Relaxed structures: K2Te3

In K2Te3, one Te atom in 24 (6-fold site) was replaced by S, Se or Bi. All runs used one cell of 40 atoms, in which the atoms and the lattice relaxed.

S substituting for Te (6-fold site) in K2Te3 (Pnma), 1 in 24, relaxed in r2SCAN:
40
Lattice="0.015 0 -9.3958 0 -10.1488 0 -16.1386 0 0.0273" pbc="T T T"
Te -6.085 -7.612 -8.471
Te -12.236 -2.537 -8.46
Te -7.766 -2.537 -8.516
K -1.965 -9.866 -8.379
K -1.965 -5.357 -8.379
K -10.019 -9.855 -8.012
K -10.019 -5.369 -8.012
Te -14.183 -7.612 -7.914
Te -4.037 -2.537 -7.921
Te -15.97 -2.537 -7.833
S -1.954 -2.537 -6.551
Te -11.979 -7.612 -6.161
Te -0.283 -7.612 -6.225
K -6.056 -4.767 -5.985
K -6.056 -0.307 -5.985
K -14.149 -4.776 -5.669
K -14.149 -0.298 -5.669
Te -8.343 -7.612 -5.489
Te -3.894 -7.612 -5.545
Te -10.025 -2.537 -5.524
K -1.93 -9.978 -3.824
Te -6.092 -7.612 -3.782
K -1.93 -5.245 -3.824
Te -7.787 -2.537 -3.798
Te -12.216 -2.537 -3.738
K -10.034 -9.842 -3.315
K -10.034 -5.381 -3.315
Te -14.198 -7.612 -3.217
Te -4.17 -2.537 -3.203
Te -15.82 -2.537 -3.114
Te -0.339 -7.612 -1.588
Te -1.955 -2.537 -1.464
Te -12.001 -7.612 -1.445
K -6.07 -4.788 -1.307
K -6.07 -0.286 -1.307
K -14.191 -4.801 -0.976
K -14.191 -0.273 -0.976
Te -3.916 -7.612 -0.854
Te -8.351 -7.612 -0.784
Te -10.043 -2.537 -0.838

S substituting for Te (6-fold site) in K2Te3 (Pnma), 1 in 24, relaxed in PBEsol:
40
Lattice="0.0293 0 -8.916 0 -10.1605 0 -15.8985 0 0.0508" pbc="T T T"
Te -12.095 -2.54 -7.986
Te -7.653 -2.54 -7.998
K -1.94 -9.893 -7.893
Te -5.935 -7.62 -7.879
K -1.94 -5.347 -7.893
K -9.879 -9.862 -7.691
K -9.879 -5.379 -7.691
Te -13.946 -7.62 -7.624
Te -4.039 -2.54 -7.495
Te -15.715 -2.54 -7.421
S -1.936 -2.54 -6.145
Te -0.247 -7.62 -5.878
Te -11.741 -7.62 -5.836
K -5.953 -4.772 -5.564
K -5.953 -0.309 -5.564
K -13.892 -4.786 -5.427
Te -9.902 -2.54 -5.384
K -13.892 -0.294 -5.427
Te -3.792 -7.62 -5.252
Te -8.182 -7.62 -5.246
K -1.909 -10.028 -3.604
K -1.909 -5.213 -3.604
Te -12.057 -2.54 -3.477
Te -7.734 -2.54 -3.489
Te -5.982 -7.62 -3.423
K -9.91 -9.836 -3.222
Te -13.97 -7.62 -3.166
K -9.91 -5.405 -3.222
Te -4.18 -2.54 -3.023
Te -15.572 -2.54 -2.94
Te -0.331 -7.62 -1.501
Te -11.782 -7.62 -1.343
Te -1.943 -2.54 -1.292
K -5.946 -4.794 -1.121
K -5.946 -0.286 -1.121
K -13.956 -4.82 -0.961
K -13.956 -0.26 -0.961
Te -9.907 -2.54 -0.946
Te -8.172 -7.62 -0.783
Te -3.802 -7.62 -0.816

S substituting for Te (6-fold site) in K2Te3 (Pnma), 1 in 24, relaxed in r2SCAN+D3(BJ):
40
Lattice="0.0185 0 -9.1756 0 -10.0264 0 -16.0477 0 0.0327" pbc="T T T"
Te -7.723 -2.507 -8.282
K -1.958 -9.743 -8.168
Te -6.026 -7.52 -8.244
K -1.958 -5.296 -8.168
Te -12.187 -2.507 -8.231
K -9.965 -9.728 -7.846
Te -14.085 -7.52 -7.75
K -9.965 -5.312 -7.846
Te -4.038 -2.507 -7.732
Te -15.878 -2.507 -7.644
S -1.951 -2.507 -6.365
Te -0.267 -7.52 -6.057
Te -11.883 -7.52 -5.99
K -6.024 -4.702 -5.82
K -6.024 -0.312 -5.82
K -14.053 -4.712 -5.543
K -14.053 -0.301 -5.543
Te -8.287 -7.52 -5.389
Te -3.856 -7.52 -5.438
Te -9.985 -2.507 -5.418
K -1.917 -9.864 -3.751
K -1.917 -5.176 -3.751
Te -6.048 -7.52 -3.659
Te -7.764 -2.507 -3.66
Te -12.163 -2.507 -3.604
K -9.985 -9.709 -3.253
K -9.985 -5.331 -3.253
Te -14.107 -7.52 -3.16
Te -4.166 -2.507 -3.161
Te -15.732 -2.507 -3.061
Te -0.34 -7.52 -1.536
Te -11.915 -7.52 -1.377
Te -1.956 -2.507 -1.417
K -6.024 -4.72 -1.252
K -6.024 -0.293 -1.252
K -14.113 -4.738 -0.953
K -14.113 -0.275 -0.953
Te -3.869 -7.52 -0.864
Te -9.997 -2.507 -0.852
Te -8.286 -7.52 -0.795

S substituting for Te (6-fold site) in K2Te3 (Pnma), 1 in 24, relaxed in HSE06:
40
Lattice="0.0114 0 -9.5516 0 -10.2179 0 -15.9878 0 0.0218" pbc="T T T"
Te -7.689 -2.554 -8.695
Te -6.055 -7.663 -8.621
Te -12.095 -2.554 -8.639
K -1.943 -9.931 -8.536
K -1.943 -5.396 -8.536
K -9.923 -9.93 -8.125
K -9.923 -5.397 -8.125
Te -3.976 -2.554 -8.052
Te -14.077 -7.663 -8.041
Te -15.816 -2.554 -7.964
S -1.923 -2.554 -6.676
Te -0.301 -7.663 -6.352
Te -11.896 -7.663 -6.301
K -5.997 -4.807 -6.11
K -5.997 -0.302 -6.11
K -14.033 -4.813 -5.756
K -14.033 -0.296 -5.756
Te -8.28 -7.663 -5.551
Te -3.874 -7.663 -5.603
Te -9.912 -2.554 -5.614
K -1.916 -10.044 -3.87
Te -6.054 -7.663 -3.857
K -1.916 -5.283 -3.87
Te -12.087 -2.554 -3.856
Te -7.69 -2.554 -3.911
K -9.936 -9.922 -3.36
K -9.936 -5.405 -3.36
Te -14.079 -7.663 -3.273
Te -4.109 -2.554 -3.204
Te -15.664 -2.554 -3.133
Te -0.343 -7.663 -1.64
Te -11.908 -7.663 -1.512
Te -1.917 -2.554 -1.471
K -6.025 -4.83 -1.349
K -6.025 -0.279 -1.349
K -14.055 -4.839 -0.989
K -14.055 -0.27 -0.989
Te -8.294 -7.663 -0.763
Te -3.904 -7.663 -0.834
Te -9.93 -2.554 -0.843

Se substituting for Te (6-fold site) in K2Te3 (Pnma), 1 in 24, relaxed in r2SCAN:
40
Lattice="0.0102 0 -9.381 0 -10.1567 0 -16.1952 0 0.0193" pbc="T T T"
Te -6.111 -7.618 -8.471
Te -12.272 -2.539 -8.465
Te -7.805 -2.539 -8.522
K -1.977 -9.876 -8.368
K -1.977 -5.359 -8.368
K -10.062 -9.862 -8.017
K -10.062 -5.373 -8.017
Te -14.229 -7.618 -7.911
Te -4.108 -2.539 -7.898
Te -15.977 -2.539 -7.817
Se -1.967 -2.539 -6.377
Te -12.024 -7.618 -6.156
Te -0.278 -7.618 -6.218
K -6.096 -4.778 -5.991
K -6.096 -0.3 -5.991
K -14.199 -4.785 -5.67
K -14.199 -0.294 -5.67
Te -8.371 -7.618 -5.49
Te -3.919 -7.618 -5.549
Te -10.064 -2.539 -5.536
K -1.948 -9.943 -3.779
Te -6.118 -7.618 -3.783
K -1.948 -5.292 -3.779
Te -12.259 -2.539 -3.758
Te -7.821 -2.539 -3.814
K -10.073 -9.853 -3.324
K -10.073 -5.382 -3.324
Te -14.242 -7.618 -3.218
Te -4.168 -2.539 -3.216
Te -15.899 -2.539 -3.133
Te -0.318 -7.618 -1.565
Te -12.042 -7.618 -1.451
Te -1.965 -2.539 -1.464
K -6.095 -4.787 -1.317
K -6.095 -0.291 -1.317
K -14.233 -4.796 -0.986
K -14.233 -0.282 -0.986
Te -3.929 -7.618 -0.861
Te -10.074 -2.539 -0.856
Te -8.372 -7.618 -0.799

Se substituting for Te (6-fold site) in K2Te3 (Pnma), 1 in 24, relaxed in PBEsol:
40
Lattice="0.0173 0 -8.8734 0 -10.1644 0 -16.0173 0 0.0307" pbc="T T T"
Te -12.171 -2.541 -7.973
Te -7.747 -2.541 -7.991
Te -5.993 -7.623 -7.864
K -1.972 -9.886 -7.842
K -1.972 -5.361 -7.842
K -9.968 -9.86 -7.677
K -9.968 -5.387 -7.677
Te -14.045 -7.623 -7.613
Te -4.116 -2.541 -7.452
Te -15.822 -2.541 -7.399
Se -1.97 -2.541 -5.921
Te -11.845 -7.623 -5.81
Te -0.231 -7.623 -5.841
K -6.015 -4.777 -5.561
K -6.015 -0.305 -5.561
K -14.005 -4.786 -5.429
Te -9.984 -2.541 -5.383
K -14.005 -0.296 -5.429
Te -3.839 -7.623 -5.259
Te -8.232 -7.623 -5.242
K -1.945 -9.96 -3.518
K -1.945 -5.287 -3.518
Te -12.153 -2.541 -3.507
Te -7.802 -2.541 -3.517
Te -6.027 -7.623 -3.425
K -9.991 -9.843 -3.229
Te -14.064 -7.623 -3.171
K -9.991 -5.403 -3.229
Te -15.744 -2.541 -2.981
Te -4.172 -2.541 -3.05
Te -0.284 -7.623 -1.448
Te -11.874 -7.623 -1.347
Te -1.966 -2.541 -1.277
K -5.994 -4.784 -1.143
K -5.994 -0.298 -1.143
K -14.05 -4.799 -0.991
Te -9.983 -2.541 -0.964
K -14.05 -0.283 -0.991
Te -8.218 -7.623 -0.809
Te -3.837 -7.623 -0.833

Se substituting for Te (6-fold site) in K2Te3 (Pnma), 1 in 24, relaxed in r2SCAN+D3(BJ):
40
Lattice="0.0113 0 -9.1704 0 -10.0308 0 -16.1004 0 0.0208" pbc="T T T"
Te -6.056 -7.523 -8.257
Te -7.764 -2.508 -8.3
K -1.971 -9.747 -8.166
K -1.971 -5.299 -8.166
Te -12.22 -2.508 -8.247
K -10.007 -9.731 -7.855
K -10.007 -5.315 -7.855
Te -14.13 -7.523 -7.754
Te -15.885 -2.508 -7.654
Te -4.111 -2.508 -7.735
Se -1.969 -2.508 -6.213
Te -0.266 -7.523 -6.054
Te -11.929 -7.523 -5.991
K -6.06 -4.71 -5.837
K -6.06 -0.305 -5.837
K -14.107 -4.718 -5.553
K -14.107 -0.298 -5.553
Te -3.879 -7.523 -5.451
Te -8.313 -7.523 -5.395
Te -10.019 -2.508 -5.434
K -1.939 -9.817 -3.694
Te -6.072 -7.523 -3.672
K -1.939 -5.23 -3.694
Te -7.791 -2.508 -3.691
Te -12.205 -2.508 -3.637
K -10.021 -9.719 -3.264
K -10.021 -5.327 -3.264
Te -14.147 -7.523 -3.165
Te -4.164 -2.508 -3.177
Te -15.809 -2.508 -3.087
Te -0.313 -7.523 -1.507
Te -11.952 -7.523 -1.387
Te -1.966 -2.508 -1.419
K -6.049 -4.718 -1.269
K -6.049 -0.298 -1.269
K -14.15 -4.729 -0.969
K -14.15 -0.286 -0.969
Te -3.882 -7.523 -0.873
Te -10.027 -2.508 -0.865
Te -8.309 -7.523 -0.811

Se substituting for Te (6-fold site) in K2Te3 (Pnma), 1 in 24, relaxed in HSE06:
40
Lattice="0.0079 0 -9.5324 0 -10.228 0 -16.0329 0 0.0159" pbc="T T T"
Te -7.716 -2.557 -8.695
Te -6.076 -7.671 -8.616
Te -12.124 -2.557 -8.641
K -1.952 -9.946 -8.524
K -1.952 -5.396 -8.524
K -9.958 -9.94 -8.125
K -9.958 -5.402 -8.125
Te -14.112 -7.671 -8.033
Te -4.043 -2.557 -8.013
Te -15.806 -2.557 -7.934
Se -1.931 -2.557 -6.492
Te -11.93 -7.671 -6.293
Te -0.297 -7.671 -6.347
K -6.034 -4.82 -6.111
K -6.034 -0.294 -6.111
K -14.068 -4.824 -5.752
K -14.068 -0.29 -5.752
Te -3.899 -7.671 -5.602
Te -9.943 -2.557 -5.619
Te -8.305 -7.671 -5.547
Te -6.077 -7.671 -3.856
Te -12.12 -2.557 -3.866
Te -7.719 -2.557 -3.921
K -1.929 -10.017 -3.839
K -1.929 -5.325 -3.839
K -9.967 -9.935 -3.362
K -9.967 -5.407 -3.362
Te -14.116 -7.671 -3.269
Te -4.106 -2.557 -3.22
Te -15.726 -2.557 -3.149
Te -0.327 -7.671 -1.621
Te -11.941 -7.671 -1.516
Te -1.926 -2.557 -1.479
K -6.043 -4.83 -1.358
K -6.043 -0.284 -1.358
K -14.089 -4.837 -0.993
K -14.089 -0.277 -0.993
Te -9.953 -2.557 -0.859
Te -8.311 -7.671 -0.776
Te -3.915 -7.671 -0.84

Bi substituting for Te (6-fold site) in K2Te3 (Pnma), 1 in 24, spin-polarized, relaxed in r2SCAN:
40
Lattice="-0.0213 0 -9.3821 0 -10.15 0 -16.3772 0 -0.0416" pbc="T T T"
Te -7.935 -2.538 -8.601
Te -6.224 -7.613 -8.542
Te -12.415 -2.538 -8.535
K -2.006 -9.818 -8.418
K -2.006 -5.407 -8.418
K -10.217 -9.859 -8.057
K -10.217 -5.366 -8.057
Te -4.209 -2.538 -7.96
Te -14.401 -7.613 -7.937
Te -16.139 -2.538 -7.943
Te -12.202 -7.613 -6.174
Te -0.285 -7.613 -6.191
K -6.196 -4.773 -6.091
K -6.196 -0.302 -6.091
Bi -2.015 -2.538 -6.037
K -14.39 -4.756 -5.762
K -14.39 -0.319 -5.762
Te -3.988 -7.613 -5.591
Te -10.189 -2.538 -5.617
Te -8.46 -7.613 -5.544
Te -12.409 -2.538 -3.884
Te -7.917 -2.538 -3.939
Te -6.209 -7.613 -3.848
K -2.053 -9.772 -3.559
K -2.053 -5.453 -3.559
K -10.193 -9.876 -3.371
K -10.193 -5.349 -3.371
Te -14.369 -7.613 -3.259
Te -16.175 -2.538 -3.238
Te -4.176 -2.538 -3.234
Te -12.17 -7.613 -1.495
Te -0.221 -7.613 -1.477
K -6.2 -4.756 -1.371
Te -2.008 -2.538 -1.41
K -6.2 -0.319 -1.371
K -14.354 -4.739 -1.062
K -14.354 -0.336 -1.062
Te -8.458 -7.613 -0.851
Te -3.994 -7.613 -0.912
Te -10.179 -2.538 -0.875

Bi substituting for Te (6-fold site) in K2Te3 (Pnma), 1 in 24, spin-polarized, relaxed in PBEsol (doubtful: it relaxed to a cell whose proportions differ from the given one's by over 8%):
40
Lattice="-0.0104 0 -8.7312 0 -10.0739 0 -16.5365 0 -0.0193" pbc="T T T"
Te -12.493 -2.518 -7.856
Te -8.169 -2.518 -7.866
K -2.061 -9.675 -7.714
Te -6.243 -7.555 -7.728
K -2.061 -5.436 -7.714
K -10.344 -9.724 -7.592
Te -14.49 -7.555 -7.561
K -10.344 -5.387 -7.592
Te -16.422 -2.518 -7.563
Te -4.241 -2.518 -7.553
Te -0.14 -7.555 -5.662
Te -12.323 -7.555 -5.649
K -6.177 -4.67 -5.521
Bi -2.065 -2.518 -5.469
K -6.177 -0.367 -5.521
K -14.519 -4.664 -5.45
Te -10.328 -2.518 -5.392
K -14.519 -0.373 -5.45
Te -8.392 -7.555 -5.256
Te -4.026 -7.555 -5.24
Te -12.52 -2.518 -3.528
Te -8.124 -2.518 -3.543
Te -6.211 -7.555 -3.372
K -10.325 -9.74 -3.247
K -2.081 -9.666 -3.21
Te -14.464 -7.555 -3.207
K -10.325 -5.371 -3.247
K -2.081 -5.445 -3.21
Te -16.432 -2.518 -3.101
Te -4.226 -2.518 -3.082
Te -12.296 -7.555 -1.315
Te -0.094 -7.555 -1.267
K -14.457 -4.655 -1.084
K -6.228 -4.66 -1.144
Te -2.061 -2.518 -1.107
K -14.457 -0.382 -1.084
K -6.228 -0.377 -1.144
Te -10.325 -2.518 -1.002
Te -8.407 -7.555 -0.866
Te -4.061 -7.555 -0.9

Bi substituting for Te (6-fold site) in K2Te3 (Pnma), 1 in 24, spin-polarized, relaxed in r2SCAN+D3(BJ):
40
Lattice="-0.0168 0 -9.1504 0 -10.0091 0 -16.3201 0 -0.0328" pbc="T T T"
Te -6.194 -7.507 -8.293
Te -12.383 -2.502 -8.286
Te -7.934 -2.502 -8.343
K -2.008 -9.659 -8.185
K -2.008 -5.354 -8.185
K -10.186 -9.704 -7.868
K -10.186 -5.309 -7.868
Te -14.337 -7.507 -7.762
Te -16.109 -2.502 -7.798
Te -4.205 -2.502 -7.824
Te -12.143 -7.507 -5.977
Te -0.263 -7.507 -6.009
K -6.152 -4.689 -5.915
Bi -2.019 -2.502 -5.861
K -6.152 -0.315 -5.915
K -14.34 -4.672 -5.633
K -14.34 -0.332 -5.633
Te -3.944 -7.507 -5.473
Te -10.165 -2.502 -5.498
Te -8.402 -7.507 -5.438
Te -12.382 -2.502 -3.75
Te -7.9 -2.502 -3.808
Te -6.159 -7.507 -3.722
K -2.046 -9.627 -3.446
K -2.046 -5.387 -3.446
K -10.163 -9.722 -3.306
K -10.163 -5.291 -3.306
Te -14.291 -7.507 -3.201
Te -16.138 -2.502 -3.191
Te -4.18 -2.502 -3.187
Te -12.102 -7.507 -1.424
Te -0.191 -7.507 -1.405
K -6.174 -4.672 -1.313
Te -2.018 -2.502 -1.33
K -6.174 -0.332 -1.313
K -14.293 -4.658 -1.056
K -14.293 -0.347 -1.056
Te -8.417 -7.507 -0.852
Te -3.975 -7.507 -0.915
Te -10.164 -2.502 -0.874

Bi substituting for Te (6-fold site) in K2Te3 (Pnma), 1 in 24, spin-polarized, relaxed in HSE06:
40
Lattice="-0.0223 0 -9.5328 0 -10.2304 0 -16.2052 0 -0.0444" pbc="T T T"
Te -7.822 -2.558 -8.776
Te -6.176 -7.673 -8.686
Te -12.272 -2.558 -8.717
K -1.978 -9.916 -8.576
K -1.978 -5.43 -8.576
K -10.108 -9.951 -8.179
K -10.108 -5.395 -8.179
Te -14.271 -7.673 -8.058
Te -15.936 -2.558 -8.016
Te -4.157 -2.558 -8.033
Te -12.091 -7.673 -6.318
Te -0.306 -7.673 -6.338
K -6.148 -4.826 -6.207
K -6.148 -0.289 -6.207
Bi -1.972 -2.558 -6.141
K -14.235 -4.809 -5.837
K -14.235 -0.307 -5.837
Te -10.061 -2.558 -5.708
Te -8.392 -7.673 -5.597
Te -3.971 -7.673 -5.639
Te -12.252 -2.558 -3.982
Te -7.819 -2.558 -4.039
Te -6.165 -7.673 -3.91
K -2.034 -9.853 -3.629
K -2.034 -5.493 -3.629
K -10.084 -9.965 -3.412
K -10.084 -5.381 -3.412
Te -14.24 -7.673 -3.302
Te -15.986 -2.558 -3.257
Te -4.113 -2.558 -3.254
Te -12.061 -7.673 -1.566
Te -0.24 -7.673 -1.538
Te -1.973 -2.558 -1.458
K -6.141 -4.807 -1.409
K -6.141 -0.309 -1.409
K -14.209 -4.79 -1.055
K -14.209 -0.325 -1.055
Te -3.967 -7.673 -0.89
Te -10.049 -2.558 -0.887
Te -8.387 -7.673 -0.829
